Crystal record: Mg5S3SeTe (Imm2)

This crystal was modelled from Zn5S3SeTe (Imm2; itself made from Zn5S4Se by substitution) by replacing Zn by Mg.

How was it computed?
Structure relaxed by PBE in the program VASP. Relaxed separately: the machine-learned potential MACE-MPA-0.

Computing times, on virtual CPUs of a shared server
Method | k-points | One run
PBE (VASP) | 6×6×6 | 5.7 min on 1 CPU
MACE-MPA-0 | n/a | under 1 s on 1 CPU
One run is the wall time to compute the 10-atom cell from scratch, at fixed geometry with those k-points, plus any analysis of its bands, orbitals and charges, which differs between methods.

Spin-orbit coupling is left out of the properties listed below, though the crystal holds Te. The formation energy's elemental references include the S8 molecule.

Where are the atoms?
The crystal is orthorhombic (Imm2). Its primitive cell in POSCAR format:
Mg5S3SeTe
1.0
0 -4.1976 0
-4.1976 0 0
2.0988 -2.0988 -14.6432
S Mg Se Te
3 5 1 1
Direct
0.1559 0.3441 0.6882
0.9416 0.5584 0.1168
0.3505 0.1495 0.2989
0.3047 0.6953 0.3906
0.7019 0.2981 0.5961
0.1095 0.8905 0.781
0.4879 0.5121 0.0243
0.896 0.104 0.208
0.7533 0.7467 0.4934
0.5487 0.9513 0.9026

What does the calculation predict?
Property | PBE | MACE-MPA-0
Band gap (eV) | 1.64 | n/a
Formation energy (eV/atom) | −1.248 | −1.260
Volume per atom (Å³) | 25.80 | 26.18
Bulk modulus (GPa) | n/a | 48
Harmonic-mean electron mass (m_e) | 0.246 | n/a

In PBE the gap is indirect; the valence edge is mainly Te p.

What is known of its stability?
At 0 K, MACE-MPA-0 finds no imaginary vibration in a supercell of 40 atoms.